Relaxed structures: MoVS2Te2

In MoVS2Te2, every Mo atom was replaced by Ti, Zr or W. Each began in the structure of MoVS2Te2, and the atoms and the lattice relaxed within its symmetry.

WVS2Te2 (P3m1), spin-polarized, relaxed in PBE+D3(BJ) (VASP):
{"group": "P3m1", "cell": {"a": 3.329, "c": 12.768}, "sites": [["S", "1a", 0, 0, 0.8924], ["S", "1c", "2/3", "1/3", 0.1167], ["Te", "1a", 0, 0, 0.6258], ["Te", "1c", "2/3", "1/3", 0.3681], ["V", "1a", 0, 0, 0.2203], ["W", "1c", "2/3", "1/3", 0.7766]]}

TiVS2Te2 (P3m1), held on the lattice of MoVS2Te2, spin-polarized, relaxed in PBE+D3(BJ) (VASP):
{"group": "P3m1", "cell": {"a": 3.328, "c": 12.746}, "sites": [["S", "1a", 0, 0, 0.8956], ["S", "1c", "2/3", "1/3", 0.1118], ["Te", "1a", 0, 0, 0.6283], ["Te", "1c", "2/3", "1/3", 0.3625], ["Ti", "1c", "2/3", "1/3", 0.7881], ["V", "1a", 0, 0, 0.2137]]}
